Relaxed structures: Ca2IrPd3Ga4

In Ca2IrPd3Ga4, one Ga atom in 12 (site 1 of 3) was replaced by Al, Cd or Sn. All runs used one cell of 30 atoms, in which the atoms and the lattice relaxed.

Ca2IrPd3Ga4 (C222), relaxed in r2SCAN:
{"group": "C222", "cell": {"a": 5.992, "b": 6.011, "c": 10.308}, "sites": [["Ca", "4k", 0.25, 0.25, 0.7575], ["Ga", "2c", 0, 0.5, 0.5], ["Ga", "2d", 0, 0, 0.5], ["Ga", "4k", 0.25, 0.25, 0.1259], ["Ir", "2a", 0, 0, 0], ["Pd", "2b", 0, 0.5, 0], ["Pd", "4k", 0.25, 0.25, 0.3664]]}

Ca2IrPd3Ga4 (C222), relaxed in PBEsol:
{"group": "C222", "cell": {"a": 5.925, "b": 5.949, "c": 10.351}, "sites": [["Ca", "4k", 0.25, 0.25, 0.7579], ["Ga", "2c", 0, 0.5, 0.5], ["Ga", "2d", 0, 0, 0.5], ["Ga", "4k", 0.25, 0.25, 0.1276], ["Ir", "2a", 0, 0, 0], ["Pd", "2b", 0, 0.5, 0], ["Pd", "4k", 0.25, 0.25, 0.3655]]}

Ca2IrPd3Ga4 (C222), relaxed in HSE06:
{"group": "C222", "cell": {"a": 6.014, "b": 6.034, "c": 10.328}, "sites": [["Ca", "4k", 0.25, 0.25, 0.7585], ["Ga", "2c", 0, 0.5, 0.5], ["Ga", "2d", 0, 0, 0.5], ["Ga", "4k", 0.25, 0.25, 0.1245], ["Ir", "2a", 0, 0, 0], ["Pd", "2b", 0, 0.5, 0], ["Pd", "4k", 0.25, 0.25, 0.3654]]}

Ca2IrPd3Ga4 (C222), relaxed in HSEsol:
{"group": "C222", "cell": {"a": 5.951, "b": 5.971, "c": 10.23}, "sites": [["Ca", "4k", 0.25, 0.25, 0.7581], ["Ga", "2c", 0, 0.5, 0.5], ["Ga", "2d", 0, 0, 0.5], ["Ga", "4k", 0.25, 0.25, 0.1253], ["Ir", "2a", 0, 0, 0], ["Pd", "2b", 0, 0.5, 0], ["Pd", "4k", 0.25, 0.25, 0.3659]]}

Al substituting for Ga (site 1 of 3) in Ca2IrPd3Ga4 (C222), 1 in 12, relaxed in r2SCAN:
{"group": "C222", "cell": {"a": 5.979, "b": 18.002, "c": 10.343}, "sites": [["Al", "2c", 0, 0.5, 0.5], ["Ca", "4k", 0.25, 0.25, 0.2433], ["Ca", "8l", 0.2494, 0.0835, 0.7589], ["Ga", "2d", 0, 0, 0.5], ["Ga", "4h", 0, 0.1663, 0.5], ["Ga", "4h", 0, 0.3345, 0.5], ["Ga", "4k", 0.25, 0.25, 0.8731], ["Ga", "8l", 0.2497, 0.4165, 0.1257], ["Ir", "2a", 0, 0, 0], ["Ir", "4g", 0, 0.333, 0], ["Pd", "2b", 0, 0.5, 0], ["Pd", "4g", 0, 0.1669, 0], ["Pd", "4k", 0.25, 0.25, 0.633], ["Pd", "8l", 0.2483, 0.4176, 0.366]]}

Al substituting for Ga (site 1 of 3) in Ca2IrPd3Ga4 (C222), 1 in 12, relaxed in PBEsol:
{"group": "C222", "cell": {"a": 5.915, "b": 17.82, "c": 10.381}, "sites": [["Al", "2c", 0, 0.5, 0.5], ["Ca", "4k", 0.25, 0.25, 0.2426], ["Ca", "8l", 0.2494, 0.0835, 0.7592], ["Ga", "2d", 0, 0, 0.5], ["Ga", "4h", 0, 0.1664, 0.5], ["Ga", "4h", 0, 0.3341, 0.5], ["Ga", "4k", 0.25, 0.25, 0.8718], ["Ga", "8l", 0.2497, 0.4166, 0.1275], ["Ir", "2a", 0, 0, 0], ["Ir", "4g", 0, 0.3331, 0], ["Pd", "2b", 0, 0.5, 0], ["Pd", "4g", 0, 0.1668, 0], ["Pd", "4k", 0.25, 0.25, 0.6341], ["Pd", "8l", 0.2483, 0.4174, 0.3654]]}

Al substituting for Ga (site 1 of 3) in Ca2IrPd3Ga4 (C222), 1 in 12, relaxed in HSE06:
{"group": "C222", "cell": {"a": 6.006, "b": 18.084, "c": 10.342}, "sites": [["Al", "2c", 0, 0.5, 0.5], ["Ca", "4k", 0.25, 0.25, 0.2419], ["Ca", "8l", 0.2493, 0.0835, 0.7594], ["Ga", "2d", 0, 0, 0.5], ["Ga", "4h", 0, 0.1665, 0.5], ["Ga", "4h", 0, 0.3338, 0.5], ["Ga", "4k", 0.25, 0.25, 0.8753], ["Ga", "8l", 0.2496, 0.4167, 0.1247], ["Ir", "2a", 0, 0, 0], ["Ir", "4g", 0, 0.3333, 0], ["Pd", "2b", 0, 0.5, 0], ["Pd", "4g", 0, 0.1666, 0], ["Pd", "4k", 0.25, 0.25, 0.6346], ["Pd", "8l", 0.2473, 0.4176, 0.3659]]}

Cd substituting for Ga (site 1 of 3) in Ca2IrPd3Ga4 (C222), 1 in 12, relaxed in r2SCAN:
{"group": "C222", "cell": {"a": 5.989, "b": 18.059, "c": 10.42}, "sites": [["Ca", "4k", 0.25, 0.25, 0.2387], ["Ca", "8l", 0.2493, 0.4162, 0.7597], ["Cd", "2c", 0, 0.5, 0.5], ["Ga", "2d", 0, 0, 0.5], ["Ga", "4h", 0, 0.1716, 0.5], ["Ga", "4h", 0, 0.3329, 0.5], ["Ga", "4k", 0.25, 0.25, 0.877], ["Ga", "8l", 0.2498, 0.4171, 0.1254], ["Ir", "2a", 0, 0, 0], ["Ir", "4g", 0, 0.3339, 0], ["Pd", "2b", 0, 0.5, 0], ["Pd", "4g", 0, 0.166, 0], ["Pd", "4k", 0.25, 0.25, 0.6387], ["Pd", "8l", 0.2332, 0.0891, 0.3623]]}

Cd substituting for Ga (site 1 of 3) in Ca2IrPd3Ga4 (C222), 1 in 12, relaxed in PBEsol:
{"group": "C222", "cell": {"a": 5.916, "b": 17.84, "c": 10.483}, "sites": [["Ca", "4k", 0.25, 0.25, 0.2386], ["Ca", "8l", 0.2483, 0.4165, 0.76], ["Cd", "2c", 0, 0.5, 0.5], ["Ga", "2d", 0, 0, 0.5], ["Ga", "4h", 0, 0.1711, 0.5], ["Ga", "4h", 0, 0.3336, 0.5], ["Ga", "4k", 0.25, 0.25, 0.8744], ["Ga", "8l", 0.2499, 0.0831, 0.1268], ["Ir", "2a", 0, 0, 0], ["Ir", "4g", 0, 0.3336, 0], ["Pd", "2b", 0, 0.5, 0], ["Pd", "4g", 0, 0.1663, 0], ["Pd", "4k", 0.25, 0.25, 0.6388], ["Pd", "8l", 0.2328, 0.0889, 0.3609]]}

Cd substituting for Ga (site 1 of 3) in Ca2IrPd3Ga4 (C222), 1 in 12, relaxed in HSE06:
{"group": "C222", "cell": {"a": 6.007, "b": 18.117, "c": 10.459}, "sites": [["Ca", "4k", 0.25, 0.25, 0.2374], ["Ca", "8l", 0.2489, 0.4163, 0.7608], ["Cd", "2c", 0, 0.5, 0.5], ["Ga", "2d", 0, 0, 0.5], ["Ga", "4h", 0, 0.1715, 0.5], ["Ga", "4h", 0, 0.3329, 0.5], ["Ga", "4k", 0.25, 0.25, 0.8787], ["Ga", "8l", 0.2499, 0.4171, 0.1239], ["Ir", "2a", 0, 0, 0], ["Ir", "4g", 0, 0.3339, 0], ["Pd", "2b", 0, 0.5, 0], ["Pd", "4g", 0, 0.166, 0], ["Pd", "4k", 0.25, 0.25, 0.64], ["Pd", "8l", 0.2329, 0.0892, 0.361]]}

Sn substituting for Ga (site 1 of 3) in Ca2IrPd3Ga4 (C222), 1 in 12, relaxed in r2SCAN:
{"group": "C222", "cell": {"a": 6.012, "b": 18.075, "c": 10.388}, "sites": [["Ca", "4k", 0.25, 0.25, 0.2404], ["Ca", "8l", 0.2493, 0.4161, 0.7602], ["Ga", "2d", 0, 0, 0.5], ["Ga", "4h", 0, 0.1696, 0.5], ["Ga", "4h", 0, 0.3311, 0.5], ["Ga", "4k", 0.25, 0.25, 0.8758], ["Ga", "8l", 0.2492, 0.0836, 0.1243], ["Ir", "2a", 0, 0, 0], ["Ir", "4g", 0, 0.3332, 0], ["Pd", "2b", 0, 0.5, 0], ["Pd", "4g", 0, 0.1669, 0], ["Pd", "4k", 0.25, 0.25, 0.637], ["Pd", "8l", 0.2384, 0.0877, 0.3628], ["Sn", "2c", 0, 0.5, 0.5]]}

Sn substituting for Ga (site 1 of 3) in Ca2IrPd3Ga4 (C222), 1 in 12, relaxed in PBEsol:
{"group": "C222", "cell": {"a": 5.952, "b": 17.902, "c": 10.411}, "sites": [["Ca", "4k", 0.25, 0.25, 0.2398], ["Ca", "8l", 0.249, 0.4162, 0.7606], ["Ga", "2d", 0, 0, 0.5], ["Ga", "4h", 0, 0.1697, 0.5], ["Ga", "4h", 0, 0.3312, 0.5], ["Ga", "4k", 0.25, 0.25, 0.8743], ["Ga", "8l", 0.2493, 0.0835, 0.126], ["Ir", "2a", 0, 0, 0], ["Ir", "4g", 0, 0.3333, 0], ["Pd", "2b", 0, 0.5, 0], ["Pd", "4g", 0, 0.1668, 0], ["Pd", "4k", 0.25, 0.25, 0.6377], ["Pd", "8l", 0.2383, 0.0877, 0.3623], ["Sn", "2c", 0, 0.5, 0.5]]}

Sn substituting for Ga (site 1 of 3) in Ca2IrPd3Ga4 (C222), 1 in 12, relaxed in HSE06:
{"group": "C222", "cell": {"a": 6.029, "b": 18.126, "c": 10.42}, "sites": [["Ca", "4k", 0.25, 0.25, 0.24], ["Ca", "8l", 0.2489, 0.4162, 0.7608], ["Ga", "2d", 0, 0, 0.5], ["Ga", "4h", 0, 0.1693, 0.5], ["Ga", "4h", 0, 0.3313, 0.5], ["Ga", "4k", 0.25, 0.25, 0.8767], ["Ga", "8l", 0.249, 0.0837, 0.1228], ["Ir", "2a", 0, 0, 0], ["Ir", "4g", 0, 0.3331, 0], ["Pd", "2b", 0, 0.5, 0], ["Pd", "4g", 0, 0.1671, 0], ["Pd", "4k", 0.25, 0.25, 0.6375], ["Pd", "8l", 0.239, 0.0873, 0.3617], ["Sn", "2c", 0, 0.5, 0.5]]}

Sn substituting for Ga (site 1 of 3) in Ca2IrPd3Ga4 (C222), 1 in 12, relaxed in HSEsol:
{"group": "C222", "cell": {"a": 5.966, "b": 17.94, "c": 10.319}, "sites": [["Ca", "4k", 0.25, 0.25, 0.2402], ["Ca", "8l", 0.2489, 0.4162, 0.7604], ["Ga", "2d", 0, 0, 0.5], ["Ga", "4h", 0, 0.1694, 0.5], ["Ga", "4h", 0, 0.3314, 0.5], ["Ga", "4k", 0.25, 0.25, 0.876], ["Ga", "8l", 0.2491, 0.0836, 0.1237], ["Ir", "2a", 0, 0, 0], ["Ir", "4g", 0, 0.3332, 0], ["Pd", "2b", 0, 0.5, 0], ["Pd", "4g", 0, 0.167, 0], ["Pd", "4k", 0.25, 0.25, 0.6372], ["Pd", "8l", 0.2387, 0.0874, 0.3622], ["Sn", "2c", 0, 0.5, 0.5]]}
